Relaxed structures: WMo

In WMo, every Mo atom was replaced by Ni, Nb or Re. Each began in the structure of WMo, and the atoms and the lattice relaxed within its symmetry.

WMo (Pm-3m), relaxed in revPBE (SIESTA):
{"group": "Pm-3m", "cell": {"a": 3.186}, "sites": [["Mo", "1a", 0, 0, 0], ["W", "1b", 0.5, 0.5, 0.5]]}

WNi (Pm-3m), unstable to distortion according to a learned potential, relaxed in revPBE (SIESTA):
{"group": "Pm-3m", "cell": {"a": 3.015}, "sites": [["Ni", "1a", 0, 0, 0], ["W", "1b", 0.5, 0.5, 0.5]]}

WNb (Pm-3m), relaxed in revPBE (SIESTA):
{"group": "Pm-3m", "cell": {"a": 3.256}, "sites": [["Nb", "1a", 0, 0, 0], ["W", "1b", 0.5, 0.5, 0.5]]}

WRe (Pm-3m), relaxed in revPBE (SIESTA):
{"group": "Pm-3m", "cell": {"a": 3.161}, "sites": [["Re", "1a", 0, 0, 0], ["W", "1b", 0.5, 0.5, 0.5]]}

WNi (Pm-3m), held on the lattice of WMo, spin-polarized, relaxed in PBEsol (our DFT code):
{"group": "Pm-3m", "cell": {"a": 3.142}, "sites": [["Ni", "1a", 0, 0, 0], ["W", "1b", 0.5, 0.5, 0.5]]}

WNi (Pm-3m), held on the lattice of WMo, spin-polarized, relaxed in r2SCAN (our DFT code):
{"group": "Pm-3m", "cell": {"a": 3.159}, "sites": [["Ni", "1a", 0, 0, 0], ["W", "1b", 0.5, 0.5, 0.5]]}

WNi (Pm-3m), held on the lattice of WMo, spin-polarized, relaxed in revPBE (SIESTA):
{"group": "Pm-3m", "cell": {"a": 3.186}, "sites": [["Ni", "1a", 0, 0, 0], ["W", "1b", 0.5, 0.5, 0.5]]}
